Computed properties of K2Sr2STe2 (Immm)

K2Sr2STe2 was modelled from Cs2Pb2STe2 (C2/m) by replacing Pb by Sr, then replacing Cs by K.

Method
Structure relaxed by r2SCAN in the program VASP. Relaxed separately: the hybrid HSE06 (VASP), PBEsol (GPAW) and the machine-learned potential PET-MAD-S 1.6.

Computing times, on virtual CPUs of a shared Intel Xeon server
Method | k-points | One run
r2SCAN (VASP) | 5×5×3 | not given
r2SCAN (GPAW) | 5×5×3 | 11 min on 2 CPUs
PBEsol (GPAW) | 5×5×3 | 3.8 min on 2 CPUs
DD-r2SCANH (VASP) | 3×3×2 | not given
HSE06 (VASP) | 3×3×2 | not given
PET-MAD-S 1.6 | n/a | under 1 s on 1 CPU
One run is the wall time to compute the 7-atom cell from scratch, at fixed geometry with those k-points, plus any analysis of its bands, orbitals and charges, which differs between methods. One run of DD-r2SCANH (VASP) leaves out the run for its permittivity. Semilocal runs correct the energies, forces and stresses of HSE06 (VASP) for a coarse k-mesh, and a single run's time leaves them out.

The cell's proportions changed by 31% as it relaxed. Spin-orbit coupling is left out of the properties listed below, though the crystal holds Te. The formation energy's elemental references include the S8 molecule. The HSE06 k-mesh is coarse, which can put its gap about 0.05 eV off.

Structure
The crystal is orthorhombic (Immm). Its primitive cell in fractional coordinates:
a, b, c = 8.59, 8.59, 7.089 Å; α, β, γ = 114.37°, 114.37°, 33.15°
S 0 0 0
Te 0.1679 0.1679 0.6679
Te 0.8321 0.8321 0.3321
K 0.5 0.5 0.7235
K 0.5 0.5 0.2765
Sr 0.1912 0.1912 0.1912
Sr 0.8088 0.8088 0.8088

Sr has 1 S at 2.84 and 4 Te at 3.22 to 3.56 Å.

Stability
At 0 K, PBEsol finds no imaginary vibration at the zone centre.

Properties
Property | r2SCAN | HSE06 | PBEsol | PET-MAD-S 1.6
Band gap (eV) | 2.37 | 2.65 | 1.83 | n/a
Formation energy (eV/atom) | −1.641 | −1.531 | −1.385 | −1.679
Volume per atom (Å³) | 36.89 | 37.03 | 35.30 | 36.50
Bulk modulus (GPa) | 23 | n/a | 23 | 24
Harmonic-mean electron mass (m_e) | 0.285 | 0.268 | 0.251 | n/a
Harmonic-mean hole mass (m_e) | 0.52 | 0.49 | 0.44 | n/a
Shear modulus (GPa) | 10 | n/a | 10 | 12

In r2SCAN the gap is direct; the valence edge is mainly Te p and S p. The hybrid DD-r2SCANH in the program VASP disagrees on the band gap, giving 3.39 eV.